Computed properties of RbCrVCl6 (P-31m)

RbCrVCl6 was derived from RbCrVCl6 (P312) by rearranging the V and Cr atoms into a pattern of space group P-31m.

VASP relaxed the cell in r2SCAN, with PBE PAW potentials (Cl, V_sv, Cr, Rb_sv), a 500 eV cutoff, Gaussian smearing of 0.02 eV. A copy was also relaxed with PBEsol (VASP).

Computing times, on virtual CPUs of a shared Intel Xeon server
Method | k-points | One run
r2SCAN (VASP) | 4×4×2 | not given
PBEsol (VASP) | 4×4×2 | not given
v2-sregTM (VASP) | 4×4×2 | not given
HSE06 (Quantum ESPRESSO) | 2×2×1 | 32 min on 12 CPUs
PBEsol+DMFT (w2dynamics) | 6×6×2 | not given
One run is the wall time to compute the 18-atom cell from scratch, at fixed geometry with those k-points, plus any analysis of its bands, orbitals and charges, which differs between methods. DMFT's k-points and times are for primitive cells, which can have fewer atoms, and one run covers its bands and all the iterations of its loop.

r2SCAN often misses the gap of magnetic compounds like this one. Bulk RbCrVCl6 (P-31m order) was computed with parallel spins. At its relaxed geometry under PBEsol, one antiparallel start ends about 35 meV per magnetic atom higher, and no other order was tried.

The crystal is trigonal (P-31m). Its primitive cell in extended XYZ format, in Å:
18
Lattice="6.2939 0 0 -3.147 5.4507 0 0 0 14.8602" pbc="T T T"
Cl -1.112 1.977 2.342
Cl -1.132 2.012 9.796
Cl 2.035 3.499 2.342
Cl 2.015 3.464 9.796
Cl 2.29 0.013 2.342
Cl 2.331 0.013 9.796
Cl 4.047 0.013 5.088
Cl 4.007 0.013 12.494
Cl 1.156 1.977 5.088
Cl 1.176 2.012 12.494
Cl -1.991 3.499 5.088
Cl -1.971 3.464 12.494
V 3.169 1.83 3.715
V 0.022 3.646 3.715
Cr 3.169 1.83 11.145
Cr 0.022 3.646 11.145
Rb 0.022 0.013 0.064
Rb 0.022 0.013 7.366

Property | r2SCAN | PBEsol
Formation energy (eV/atom) | −1.716 | −1.366
Spin moment per atom (μB) | 0.67 | 0.67
Volume per atom (Å³) | 28.32 | 27.28

It has no band gap in r2SCAN. The hybrid M05-2X in the program VASP has no result, as it failed a test of convergence. Dynamical mean-field theory (PBEsol+DMFT in w2dynamics; U = 5.7 eV and J = 0.7 eV on Cr d; U = 5.8 eV and J = 0.64 eV on V d; a static U of 4 eV on Cl p) describes the paramagnet at 600 K. Such results depend on U and J, and a gap is typically 0.6 eV off. The paramagnet is an insulator, whose states are 83% V and Cr d just below the gap and 80% just above. It has a gap of about 2.4 eV and unscreened d moments of up to 3.0 μB.

At 0 K, the machine-learned potential PET-OMat-S finds no imaginary vibration in a supercell of 72 atoms. In r2SCAN another ordering, of space group P312, lies 34 meV/atom lower.